Relaxed structures: HfGeTi2O8

Shear strain was applied to HfGeTi2O8 between [010] and [001]. The strain is the decrease of the right angle between them, in hundredths of a radian. Indices refer to the conventional cell of the ordered crystal (Pmm2). Only the atoms relaxed in the strained cells.

HfGeTi2O8 (Pmm2), unstable to distortion according to a learned potential, relaxed in PBE+D3(BJ):
{"group": "Pmm2", "cell": {"a": 3.094, "b": 3.721, "c": 11.786}, "sites": [["Ge", "1d", 0.5, 0.5, 0.2227], ["Hf", "1a", 0, 0, 0.5212], ["O", "1b", 0, 0.5, 0.0851], ["O", "1b", 0, 0.5, 0.3049], ["O", "1b", 0, 0.5, 0.5896], ["O", "1b", 0, 0.5, 0.8094], ["O", "1c", 0.5, 0, 0.1683], ["O", "1c", 0.5, 0, 0.4238], ["O", "1c", 0.5, 0, 0.6707], ["O", "1c", 0.5, 0, 0.9477], ["Ti", "1a", 0, 0, 0.031], ["Ti", "1d", 0.5, 0.5, 0.7255]]}

HfGeTi2O8 (Pmm2), +0.75% shear strain between [010] and [001], relaxed in PBE+D3(BJ):
{"group": "Pm", "cell": {"a": 3.721, "b": 3.094, "c": 11.786, "beta": 90.43}, "sites": [["Ge", "1b", 0.4966, 0.5, 0.7773], ["Hf", "1a", 0.005, 0, 0.4789], ["O", "1a", 0.4957, 0, 0.6951], ["O", "1a", 0.4996, 0, 0.9148], ["O", "1a", 0.4999, 0, 0.1907], ["O", "1a", 0.5034, 0, 0.4104], ["O", "1b", 0.001, 0.5, 0.0522], ["O", "1b", 0.0017, 0.5, 0.3293], ["O", "1b", 0.9978, 0.5, 0.5763], ["O", "1b", 0.9979, 0.5, 0.8316], ["Ti", "1a", 0.0009, 0, 0.9689], ["Ti", "1b", 0.5005, 0.5, 0.2745]]}

HfGeTi2O8 (Pmm2), +1.5% shear strain between [010] and [001], relaxed in PBE+D3(BJ):
{"group": "Pm", "cell": {"a": 3.721, "b": 3.094, "c": 11.786, "beta": 90.86}, "sites": [["Ge", "1b", 0.4936, 0.5, 0.7771], ["Hf", "1a", 0.0094, 0, 0.4791], ["O", "1a", 0.4919, 0, 0.6949], ["O", "1a", 0.4995, 0, 0.1908], ["O", "1a", 0.4996, 0, 0.9146], ["O", "1a", 0.5062, 0, 0.4106], ["O", "1b", 0.0022, 0.5, 0.0521], ["O", "1b", 0.003, 0.5, 0.3295], ["O", "1b", 0.9958, 0.5, 0.5764], ["O", "1b", 0.9963, 0.5, 0.8315], ["Ti", "1a", 0.0022, 0, 0.9688], ["Ti", "1b", 0.5005, 0.5, 0.2747]]}

HfGeTi2O8 (Pmm2), +2.25% shear strain between [010] and [001], relaxed in PBE+D3(BJ):
{"group": "Pm", "cell": {"a": 3.721, "b": 3.094, "c": 11.787, "beta": 91.29}, "sites": [["Ge", "1b", 0.4903, 0.5, 0.7769], ["Hf", "1a", 0.0142, 0, 0.4794], ["O", "1a", 0.4878, 0, 0.6946], ["O", "1a", 0.4992, 0, 0.191], ["O", "1a", 0.4993, 0, 0.9144], ["O", "1a", 0.5094, 0, 0.4108], ["O", "1b", 0.0033, 0.5, 0.0519], ["O", "1b", 0.0045, 0.5, 0.3298], ["O", "1b", 0.9936, 0.5, 0.5765], ["O", "1b", 0.9944, 0.5, 0.8313], ["Ti", "1a", 0.0032, 0, 0.9686], ["Ti", "1b", 0.5009, 0.5, 0.2749]]}
